Relaxed structures: SnCuO2

In a sheet of SnCuO2, every Cu atom was replaced by Mg or Cd. Each began in the structure of SnCuO2, and the atoms and the in-plane lattice relaxed within its symmetry.

A sheet of SnCuO2, relaxed in PBE (GPAW):
4
Lattice="3.8443 0 0 0 3.8443 0 0 0 14.5221" pbc="T T F"
Sn 0 0 6.494
O 1.922 0 7.673
O 0 1.922 7.673
Cu 1.922 1.922 8.04

A sheet of SnCuO2, relaxed in r2SCAN (VASP):
4
Lattice="3.7892 0 0 0 3.7892 0 0 0 14.5221" pbc="T T F"
Sn 0 0 6.507
O 1.895 0 7.678
O 0 1.895 7.678
Cu 1.895 1.895 8.017

A sheet of SnMgO2, relaxed in PBE (GPAW):
4
Lattice="3.9338 0 0 0 3.9338 0 0 0 14.5574" pbc="T T F"
Sn 0 0 6.56
O 1.967 0 7.676
O 0 1.967 7.676
Mg 1.967 1.967 8.034

A sheet of SnMgO2, relaxed in r2SCAN (VASP):
4
Lattice="3.8769 0 0 0 3.8769 0 0 0 14.5574" pbc="T T F"
Sn 0 0 6.564
O 1.938 0 7.673
O 0 1.938 7.673
Mg 1.938 1.938 8.034

A sheet of SnCdO2, relaxed in PBE (GPAW):
4
Lattice="4.1408 0 0 0 4.1408 0 0 0 14.6744" pbc="T T F"
Sn 0 0 6.616
O 2.07 0 7.637
O 0 2.07 7.637
Cd 2.07 2.07 8.353

A sheet of SnCdO2, relaxed in r2SCAN (VASP):
4
Lattice="4.0816 0 0 0 4.0816 0 0 0 14.6744" pbc="T T F"
Sn 0 0 6.61
O 2.041 0 7.625
O 0 2.041 7.625
Cd 2.041 2.041 8.38
